Relaxed structures: HfCl4

In HfCl4, every Hf atom was replaced by Ti, Zr or Sn. Each began in the structure of HfCl4, and the atoms and the lattice relaxed within its symmetry.

HfCl4 (P2/c), relaxed in vdW-DF-cx (SIESTA):
{"group": "P2/c", "cell": {"a": 6.281, "b": 7.364, "c": 6.115, "beta": 108.03}, "sites": [["Cl", "4g", 0.2458, 0.1361, 0.0182], ["Cl", "4g", 0.2711, 0.3916, 0.5073], ["Hf", "2f", 0.5, 0.3355, 0.25]]}

TiCl4 (P2/c), relaxed in vdW-DF-cx (SIESTA):
{"group": "P2/c", "cell": {"a": 6.086, "b": 7.227, "c": 5.873, "beta": 107.26}, "sites": [["Cl", "4g", 0.2537, 0.1435, 0.0246], ["Cl", "4g", 0.2726, 0.3924, 0.5052], ["Ti", "2f", 0.5, 0.3375, 0.25]]}

ZrCl4 (P2/c), relaxed in vdW-DF-cx (SIESTA):
{"group": "P2/c", "cell": {"a": 6.292, "b": 7.39, "c": 6.149, "beta": 108.03}, "sites": [["Cl", "4g", 0.2442, 0.1339, 0.0161], ["Cl", "4g", 0.2692, 0.3915, 0.5076], ["Zr", "2f", 0.5, 0.3336, 0.25]]}

SnCl4 (P2/c), relaxed in vdW-DF-cx (SIESTA):
{"group": "P2/c", "cell": {"a": 6.292, "b": 7.243, "c": 6.191, "beta": 107.52}, "sites": [["Cl", "4g", 0.2358, 0.1307, 0.0158], ["Cl", "4g", 0.2668, 0.3872, 0.5175], ["Sn", "2f", 0.5, 0.3348, 0.25]]}

TiCl4 (P2/c), held on the lattice of HfCl4, relaxed in PBE+D3(BJ) (VASP):
{"group": "P2/c", "cell": {"a": 6.307, "b": 7.388, "c": 6.175, "beta": 108.53}, "sites": [["Cl", "4g", 0.2554, 0.1535, 0.0379], ["Cl", "4g", 0.2838, 0.3944, 0.4983], ["Ti", "2f", 0.5, 0.3446, 0.25]]}

TiCl4 (P2/c), held on the lattice of HfCl4, relaxed in vdW-DF-cx (SIESTA):
{"group": "P2/c", "cell": {"a": 6.28, "b": 7.362, "c": 6.115, "beta": 108.03}, "sites": [["Cl", "4g", 0.2566, 0.1528, 0.0357], ["Cl", "4g", 0.2822, 0.3937, 0.501], ["Ti", "2f", 0.5, 0.3442, 0.25]]}
